Relaxed structures: Cd2HgSeTe2

In Cd2HgSeTe2, a fraction x of the Te atoms was replaced by S. Every composition used one cell of 12 atoms with 4 of these sites, and the atoms and the lattice relaxed.

Cd2HgSeTe2 (Imm2), relaxed in HSE06 (our DFT code):
{"group": "Imm2", "cell": {"a": 4.553, "b": 4.556, "c": 19.22}, "sites": [["Cd", "2b", 0, 0.5, 0.0002], ["Cd", "2b", 0, 0.5, 0.6744], ["Hg", "2b", 0, 0.5, 0.3264], ["Se", "2a", 0, 0, 0.7491], ["Te", "2a", 0, 0, 0.0871], ["Te", "2a", 0, 0, 0.4128]]}

Cd2HgSeTe2 (Imm2), relaxed in r2SCAN+D3(BJ) (our DFT code):
{"group": "Imm2", "cell": {"a": 4.531, "b": 4.533, "c": 19.048}, "sites": [["Cd", "2a", 0, 0, 0.3253], ["Cd", "2a", 0, 0, 0.9997], ["Hg", "2a", 0, 0, 0.674], ["Se", "2b", 0, 0.5, 0.2513], ["Te", "2b", 0, 0.5, 0.587], ["Te", "2b", 0, 0.5, 0.9127]]}

Cd2HgSeTe2 (Imm2), relaxed in HISS (our DFT code):
{"group": "Imm2", "cell": {"a": 4.524, "b": 4.53, "c": 19.097}, "sites": [["Cd", "2a", 0, 0, 0.0001], ["Cd", "2a", 0, 0, 0.6746], ["Hg", "2a", 0, 0, 0.3264], ["Se", "2b", 0, 0.5, 0.7493], ["Te", "2b", 0, 0.5, 0.0871], ["Te", "2b", 0, 0.5, 0.4125]]}

Cd2HgSeTe2 (Imm2), relaxed in PBEsol+D3(BJ) (SIESTA):
{"group": "Imm2", "cell": {"a": 4.479, "b": 4.487, "c": 18.798}, "sites": [["Cd", "2b", 0, 0.5, 0.0007], ["Cd", "2b", 0, 0.5, 0.6742], ["Hg", "2b", 0, 0.5, 0.3257], ["Se", "2a", 0, 0, 0.7488], ["Te", "2a", 0, 0, 0.0873], ["Te", "2a", 0, 0, 0.4131]]}

Cd4Hg2Se2Te3S (C2), relaxed in PBEsol (our DFT code) (doubtful: it relaxed to a cell whose proportions differ from the given one's by over 8%):
{"group": "C2", "cell": {"a": 6.27, "b": 18.663, "c": 6.273, "beta": 90.21}, "sites": [["Cd", "4c", 0.2278, 0.2433, 0.2742], ["Cd", "4c", 0.2458, 0.9242, 0.2406], ["Hg", "4c", 0.2464, 0.0824, 0.7362], ["S", "2b", 0, 0.1611, 0.5], ["Se", "2a", 0, 0.0052, 0], ["Se", "2b", 0, 0.4995, 0.5], ["Te", "2a", 0, 0.3328, 0], ["Te", "2a", 0, 0.6669, 0], ["Te", "2b", 0, 0.8347, 0.5]]}

Cd4Hg2Se2Te3S (C2), relaxed in r2SCAN (our DFT code):
{"group": "C2", "cell": {"a": 6.333, "b": 18.826, "c": 6.334, "beta": 90.2}, "sites": [["Cd", "4c", 0.2278, 0.7433, 0.7739], ["Cd", "4c", 0.2457, 0.4244, 0.7407], ["Hg", "4c", 0.247, 0.5822, 0.2364], ["S", "2a", 0, 0.6612, 0], ["Se", "2a", 0, 0.9995, 0], ["Se", "2b", 0, 0.5052, 0.5], ["Te", "2a", 0, 0.3347, 0], ["Te", "2b", 0, 0.1665, 0.5], ["Te", "2b", 0, 0.833, 0.5]]}

Cd4Hg2Se2Te3S (C2), relaxed in r2SCAN+D3(BJ) (our DFT code):
{"group": "C2", "cell": {"a": 6.298, "b": 18.706, "c": 6.298, "beta": 90.2}, "sites": [["Cd", "4c", 0.2273, 0.2433, 0.2743], ["Cd", "4c", 0.2449, 0.9244, 0.2401], ["Hg", "4c", 0.248, 0.0822, 0.7359], ["S", "2b", 0, 0.1609, 0.5], ["Se", "2a", 0, 0.0056, 0], ["Se", "2b", 0, 0.4991, 0.5], ["Te", "2a", 0, 0.333, 0], ["Te", "2a", 0, 0.6668, 0], ["Te", "2b", 0, 0.8347, 0.5]]}

Cd2HgSeTeS (C2), relaxed in HSE06 (our DFT code):
{"group": "C2", "cell": {"a": 6.211, "b": 18.526, "c": 6.216, "beta": 90.06}, "sites": [["Cd", "4c", 0.2173, 0.2502, 0.2515], ["Cd", "4c", 0.2389, 0.4177, 0.777], ["Hg", "4c", 0.2426, 0.0823, 0.7253], ["S", "2a", 0, 0.3331, 0], ["S", "2b", 0, 0.167, 0.5], ["Se", "2a", 0, 0.0028, 0], ["Se", "2b", 0, 0.4955, 0.5], ["Te", "2a", 0, 0.6662, 0], ["Te", "2b", 0, 0.835, 0.5]]}

Cd2HgSeTeS (C2), relaxed in PBEsol (our DFT code) (doubtful: it relaxed to a cell whose proportions differ from the given one's by over 8%):
{"group": "C2", "cell": {"a": 6.15, "b": 18.331, "c": 6.157, "beta": 90.07}, "sites": [["Cd", "4c", 0.2171, 0.2503, 0.2515], ["Cd", "4c", 0.2395, 0.4175, 0.7791], ["Hg", "4c", 0.2431, 0.0823, 0.7228], ["S", "2a", 0, 0.3329, 0], ["S", "2b", 0, 0.1675, 0.5], ["Se", "2a", 0, 0.0034, 0], ["Se", "2b", 0, 0.4942, 0.5], ["Te", "2a", 0, 0.6664, 0], ["Te", "2b", 0, 0.8353, 0.5]]}

Cd2HgSeTeS (C2), relaxed in r2SCAN (our DFT code):
{"group": "C2", "cell": {"a": 6.205, "b": 18.514, "c": 6.213, "beta": 90.07}, "sites": [["Cd", "4c", 0.2167, 0.2503, 0.2513], ["Cd", "4c", 0.24, 0.4177, 0.7791], ["Hg", "4c", 0.2441, 0.0822, 0.7226], ["S", "2a", 0, 0.3332, 0], ["S", "2b", 0, 0.1675, 0.5], ["Se", "2a", 0, 0.0033, 0], ["Se", "2b", 0, 0.4941, 0.5], ["Te", "2a", 0, 0.6663, 0], ["Te", "2b", 0, 0.8352, 0.5]]}

Cd2HgSeTeS (C2), relaxed in r2SCAN+D3(BJ) (our DFT code):
{"group": "C2", "cell": {"a": 6.17, "b": 18.404, "c": 6.179, "beta": 90.07}, "sites": [["Cd", "4c", 0.2164, 0.2503, 0.2513], ["Cd", "4c", 0.241, 0.4178, 0.7803], ["Hg", "4c", 0.2452, 0.0821, 0.7212], ["S", "2a", 0, 0.3332, 0], ["S", "2b", 0, 0.1674, 0.5], ["Se", "2a", 0, 0.004, 0], ["Se", "2b", 0, 0.4934, 0.5], ["Te", "2a", 0, 0.6663, 0], ["Te", "2b", 0, 0.8352, 0.5]]}

Cd2HgSeTeS (C2), relaxed in HISS (our DFT code):
{"group": "C2", "cell": {"a": 6.171, "b": 18.417, "c": 6.177, "beta": 90.05}, "sites": [["Cd", "4c", 0.217, 0.2501, 0.2514], ["Cd", "4c", 0.2386, 0.4179, 0.7769], ["Hg", "4c", 0.2422, 0.0823, 0.7253], ["S", "2a", 0, 0.3332, 0], ["S", "2b", 0, 0.1667, 0.5], ["Se", "2a", 0, 0.003, 0], ["Se", "2b", 0, 0.4957, 0.5], ["Te", "2a", 0, 0.666, 0], ["Te", "2b", 0, 0.835, 0.5]]}

Cd2HgSeTeS (C2), relaxed in PBEsol+D3(BJ) (SIESTA):
{"group": "C2", "cell": {"a": 6.11, "b": 18.188, "c": 6.104, "beta": 90.08}, "sites": [["Cd", "4c", 0.2159, 0.2507, 0.2513], ["Cd", "4c", 0.2441, 0.4172, 0.7857], ["Hg", "4c", 0.2466, 0.0821, 0.7148], ["S", "2a", 0, 0.333, 0], ["S", "2b", 0, 0.1679, 0.5], ["Se", "2a", 0, 0.0065, 0], ["Se", "2b", 0, 0.4909, 0.5], ["Te", "2a", 0, 0.6662, 0], ["Te", "2b", 0, 0.8355, 0.5]]}

Cd4Hg2Se2TeS3 (C2), relaxed in r2SCAN (our DFT code):
{"group": "C2", "cell": {"a": 6.106, "b": 18.178, "c": 6.103, "beta": 90.0}, "sites": [["Cd", "4c", 0.2349, 0.4175, 0.7714], ["Cd", "4c", 0.2381, 0.2435, 0.231], ["Hg", "4c", 0.2493, 0.0888, 0.7385], ["S", "2a", 0, 0.33, 0], ["S", "2a", 0, 0.6651, 0], ["S", "2b", 0, 0.1695, 0.5], ["Se", "2a", 0, 0.0042, 0], ["Se", "2b", 0, 0.5004, 0.5], ["Te", "2b", 0, 0.8313, 0.5]]}

Cd4Hg2Se2TeS3 (C2), relaxed in r2SCAN+D3(BJ) (our DFT code):
{"group": "C2", "cell": {"a": 6.074, "b": 18.072, "c": 6.07, "beta": 90.01}, "sites": [["Cd", "4c", 0.235, 0.9175, 0.2719], ["Cd", "4c", 0.2384, 0.7434, 0.7306], ["Hg", "4c", 0.2493, 0.5889, 0.2378], ["S", "2a", 0, 0.6697, 0], ["S", "2b", 0, 0.1648, 0.5], ["S", "2b", 0, 0.8299, 0.5], ["Se", "2a", 0, 0.0002, 0], ["Se", "2b", 0, 0.5044, 0.5], ["Te", "2a", 0, 0.3313, 0]]}

Cd2HgSeS2 (Imm2), relaxed in PBEsol+D3(BJ) (SIESTA):
{"group": "Imm2", "cell": {"a": 4.17, "b": 4.185, "c": 17.572}, "sites": [["Cd", "2a", 0, 0, 0.0008], ["Cd", "2a", 0, 0, 0.6597], ["Hg", "2a", 0, 0, 0.3399], ["S", "2b", 0, 0.5, 0.08], ["S", "2b", 0, 0.5, 0.4212], ["Se", "2b", 0, 0.5, 0.7484]]}
